Relaxed structures: Ir2RhAl3

In Ir2RhAl3, every Ir atom was replaced by Co or Ni. Each began in the structure of Ir2RhAl3, and the atoms and the lattice relaxed within its symmetry.

Co2RhAl3 (P4/mmm), spin-polarized, relaxed in PBE (VASP):
{"group": "P4/mmm", "cell": {"a": 2.914, "c": 8.669}, "sites": [["Al", "1a", 0, 0, 0], ["Al", "2g", 0, 0, 0.3214], ["Co", "2h", 0.5, 0.5, 0.1615], ["Rh", "1d", 0.5, 0.5, 0.5]]}

Ni2RhAl3 (P4/mmm), relaxed in PBE (VASP):
{"group": "P4/mmm", "cell": {"a": 2.93, "c": 8.814}, "sites": [["Al", "1a", 0, 0, 0], ["Al", "2g", 0, 0, 0.324], ["Ni", "2h", 0.5, 0.5, 0.1622], ["Rh", "1d", 0.5, 0.5, 0.5]]}

Ni2RhAl3 (P4/mmm), held on the lattice of Ir2RhAl3, relaxed in PBE (VASP):
{"group": "P4/mmm", "cell": {"a": 3.01, "c": 9.035}, "sites": [["Al", "1a", 0, 0, 0], ["Al", "2g", 0, 0, 0.3256], ["Ni", "2h", 0.5, 0.5, 0.1628], ["Rh", "1d", 0.5, 0.5, 0.5]]}
